Ca3HfMn2O9 (P-3m1)

Ca3HfMn2O9 was derived from Sr3HfMn2O9 (P-3m1) by replacing Sr by Ca.

How was it computed?
We optimised the atoms and lattice with plane-wave HSE06 in VASP, keeping the symmetry. For comparison we relaxed it with r2SCAN (VASP).

Computing times, on virtual CPUs of a shared Intel Xeon server
Method | k-points | One run
HSE06 (VASP) | 3×3×2 | not given
r2SCAN (VASP) | 5×5×4 | not given
rSCAN (VASP) | 5×5×4 | not given
TASK (VASP) | 5×5×4 | not given
SCAN0 (VASP) | 3×3×2 | not given
PBEsol+DMFT (w2dynamics) | 8×8×6 | 8.7 min on 8 CPUs
One run is the wall time to compute the 15-atom cell from scratch, at fixed geometry with those k-points, plus any analysis of its bands, orbitals and charges, which differs between methods. Semilocal runs correct the energies, forces and stresses of HSE06 (VASP) for a coarse k-mesh, and a single run's time leaves them out. DMFT's k-points and times are for primitive cells, which can have fewer atoms, and one run covers its bands and all the iterations of its loop.

A machine-learned potential finds that this structure, once disturbed, distorts and gains at least 43 meV per atom. The formation energy's elemental references include antiferromagnetic fcc Mn. The HSE06 k-mesh is coarse, which can put its gap about 0.1 eV off. Bulk Ca3HfMn2O9 was computed with one antiparallel order, which can lower its symmetry. At its relaxed geometry under PBEsol, the parallel order ends about 120 meV per magnetic atom higher, and no other order was tried.

Where are the atoms?
The crystal is trigonal (P-3m1). Its primitive cell in POSCAR format:
Ca3HfMn2O9
1.0
5.3932 0 0
-2.6966 4.6706 0
0 0 6.7268
O Mn Ca Hf
9 2 3 1
Direct
0.5 0 0
0 0.5 0
0.5 0.5 0
0.1722 0.8278 0.6808
0.8278 0.1722 0.3192
0.1722 0.3444 0.6808
0.8278 0.6556 0.3192
0.6556 0.8278 0.6808
0.3444 0.1722 0.3192
0.3333 0.6667 0.8365
0.6667 0.3333 0.1635
0 0 0.9999
0.3333 0.6667 0.294
0.6667 0.3333 0.706
0 0 0.5

What is known of its stability?
At 0 K, the machine-learned potential SevenNet-l3i5 finds it unstable, with imaginary vibration at the zone centre (down to 182i cm⁻¹).

What does the calculation predict?
Property | HSE06 | r2SCAN
Band gap (eV) | 3.42 | 2.28
Formation energy (eV/atom) | −2.672 | −2.954
Volume per atom (Å³) | 11.30 | 11.33
Harmonic-mean hole mass (m_e) | n/a | 1.27

In HSE06 the conduction edge is mainly Mn d. SCAN0 typically makes a semiconductor's gap 0.7 eV too wide. The hybrid SCAN0 in the program VASP disagrees on the band gap, giving 4.49 eV. Dynamical mean-field theory (PBEsol+DMFT in w2dynamics; U = 6.8 eV and J = 0.76 eV on Mn d; a static U of 8 eV on O p) describes the paramagnet at 600 K. Such results depend on U and J, and a gap is typically 0.6 eV off. The paramagnet is an insulator, whose states are 65% Mn d just below the gap and 82% just above. It has a gap of about 2.4 eV and unscreened d moments of up to 2.9 μB.